YLuSn (P4/nmm)

YLuSn was built from YScSb (P4/nmm) by replacing Sc by Lu, then replacing Sb by Sn.

How was it computed?
r2SCAN: meta-GGA DFT (VASP), gave the structure
PBEsol: plane-wave DFT (VASP), relaxed for itself
PET-OMAD-S: machine-learned potential, relaxed for itself
v2-sregTM: meta-GGA DFT (VASP), at the r2SCAN geometry

Computing times, on virtual CPUs of a shared Intel Xeon server
Method | k-points | One run
r2SCAN (VASP) | 8×8×4 | 5.8 min on 2 CPUs
PBEsol (VASP) | 8×8×4 | 2.3 min on 2 CPUs
v2-sregTM (VASP) | 8×8×4 | 5.8 min on 2 CPUs
PET-OMAD-S | n/a | under 1 s on 1 CPU
One run is the wall time to compute the 6-atom cell from scratch, at fixed geometry with those k-points, plus any analysis of its bands, orbitals and charges, which differs between methods.

v2-sregTM is a simplified and regularised form of Tao and Mo's meta-GGA. The density of states is a broadened average over interpolated bands, and can be 20% or more from the value at the Fermi level itself.

What does the calculation predict?
Formation energy (eV/atom): r2SCAN gives −0.722, PBEsol gives −0.645, PET-OMAD-S gives −0.631
Volume per atom (Å³): r2SCAN gives 28.05, PBEsol gives 26.96, PET-OMAD-S gives 26.92
Bulk modulus (GPa): PET-OMAD-S gives 60
Density of states at E_F (states/eV per atom): r2SCAN gives 0.53, PBEsol gives 0.78, v2-sregTM gives 0.69

It has no band gap in r2SCAN, and the states at the Fermi level are mainly Y d and Lu d.

What is known of its stability?
At 0 K, PET-OMAD-S finds no imaginary vibration in a supercell of 24 atoms.

Where are the atoms?
{"space_group": "P4/nmm (No. 129, origin choice 1)", "abc_angstrom": [4.496, 4.496, 8.325], "angles": [90, 90, 90], "sites": [["Lu", "2a", 0, 0, 0], ["Y", "2c", 0.5, 0, 0.3455], ["Sn", "2c", 0, 0.5, 0.2732]]}